Tetragonal Ta3Al5 from first principles

This crystal was modelled from Mo3Al5 (P4/mmm; itself made from Ti3Al5 by substitution) by replacing Mo by Ta.

The geometry is from PBE (VASP, 450 eV cutoff) under symmetry constraints. Values from the machine-learned potential PET-OMAD-S and revTPSS (VASP) follow a separate relaxation.

Computing times, on virtual CPUs of a shared server
Method | k-points | Work | Runs | Total CPU time
PBE (VASP) | 9×9×4 | 5 cells of 8 atoms, relaxed, some with phonons and elastic constants | 47 | 1.9 h
revTPSS (VASP) | 9×9×4 | 5 cells of 8 atoms, relaxed | 15 | 71 min
PET-OMAD-S | n/a | 5 cells of 8 atoms, relaxed, some with phonons and elastic constants | 53 | under 20 s
This crystal was computed as one of a series. A total includes any relaxation, mostly from another method's geometry, and further runs for band edges, spin states, other properties or references, whose cells and meshes can differ.

The density of states is a broadened average over interpolated bands, and can be 20% or more from the value at the Fermi level itself.

The crystal is tetragonal (P4/mmm). Its primitive cell in fractional coordinates:
a, b, c = 3.975, 3.975, 8.328 Å; α, β, γ = 90°, 90°, 90°
Al 0 0.5 0.2503
Al 0 0.5 0.7497
Al 0.5 0 0.2503
Al 0.5 0 0.7497
Al 0 0 0
Ta 0 0 0.5
Ta 0.5 0.5 0
Ta 0.5 0.5 0.5

At 0 K, PBE finds no imaginary vibration at the zone centre.

Property | Method and value
Formation energy (eV/atom) | PBE gives −0.229, PET-OMAD-S gives −0.218
Volume per atom (Å³) | PBE gives 16.45, PET-OMAD-S gives 16.02, revTPSS gives 16.05
Bulk modulus (GPa) | PBE gives 141, PET-OMAD-S gives 139
Density of states at E_F (states/eV per atom) | PBE gives 0.44, revTPSS gives 0.43
Shear modulus (GPa) | PBE gives 66, PET-OMAD-S gives 74
Highest phonon at Γ (cm⁻¹) | PBE gives 314, PET-OMAD-S gives 323

It has no band gap in PBE, and the states at the Fermi level are mainly Ta d. The force field EAM has no result, as it relaxes the crystal to another structure.